Relaxed structures: WMo3S8

Biaxial strain was applied to WMo3S8 in the (0001) plane. Positive strain is tensile. The atoms and the rest of the lattice relaxed, so that the only stress is the imposed one.

WMo3S8 (P-6m2), +2% biaxial strain in the (0001) plane, relaxed in PBE+D3(BJ):
{"group": "P-6m2", "cell": {"a": 3.214, "c": 24.049}, "sites": [["Mo", "1b", 0, 0, 0.5], ["Mo", "2h", "1/3", "2/3", 0.2503], ["S", "2g", 0, 0, 0.1861], ["S", "2g", 0, 0, 0.3146], ["S", "2h", "1/3", "2/3", 0.0646], ["S", "2h", "1/3", "2/3", 0.4358], ["W", "1a", 0, 0, 0]]}

WMo3S8 (P-6m2), +2% biaxial strain in the (0001) plane, other dimensions held, relaxed in PBE+D3(BJ):
{"group": "P-6m2", "cell": {"a": 3.214, "c": 24.207}, "sites": [["Mo", "1b", 0, 0, 0.5], ["Mo", "2h", "1/3", "2/3", 0.2503], ["S", "2g", 0, 0, 0.1865], ["S", "2g", 0, 0, 0.3142], ["S", "2h", "1/3", "2/3", 0.0642], ["S", "2h", "1/3", "2/3", 0.4361], ["W", "1a", 0, 0, 0]]}
